Crystal record: NbPt2Ti3 (Pmc21)

NbPt2Ti3 was built from MoPt2Si3 (Pmc21) by replacing Mo by Nb, then replacing Si by Ti.

How was it computed?
We optimised the atoms and lattice with plane-wave LDA in VASP, keeping the symmetry. For comparison we relaxed it with the machine-learned potential PET-OMat-S.

Computing times, on virtual CPUs of a shared server
Method | k-points | One run
LDA (VASP) | 7×3×5 | 5 min on 2 CPUs
PET-OMat-S | n/a | under 1 s on 1 CPU
One run is the wall time to compute the 12-atom cell from scratch, at fixed geometry with those k-points, plus any analysis of its bands, orbitals and charges, which differs between methods.

The cell's proportions changed by 39% as it relaxed. The density of states is a broadened average over interpolated bands, and can be 20% or more from the value at the Fermi level itself.

Where are the atoms?
Orthorhombic, Pmc21 (No. 26), with a = 4.422 Å, b = 8.272 Å, c = 5.118 Å
Ti 2b (1/2, 0.620, 0.335), 2b (1/2, 0.255, 0.340), 2a (0, 0.092, 0.608)
Nb 2a (0, 0.566, 0.051)
Pt 2a (0, 0.241, 0.063), 2b (1/2, 0.065, 0.902)

What does the calculation predict?
Formation energy (eV/atom): LDA gives −0.578, PET-OMat-S gives −0.558
Volume per atom (Å³): LDA gives 15.60, PET-OMat-S gives 16.64
Bulk modulus (GPa): PET-OMat-S gives 149
Density of states within 0.4 eV of E_F (states/eV per atom): LDA gives 0.87

It has no band gap in LDA.

What is known of its stability?
At 0 K, PET-OMat-S finds no imaginary vibration in a supercell of 48 atoms.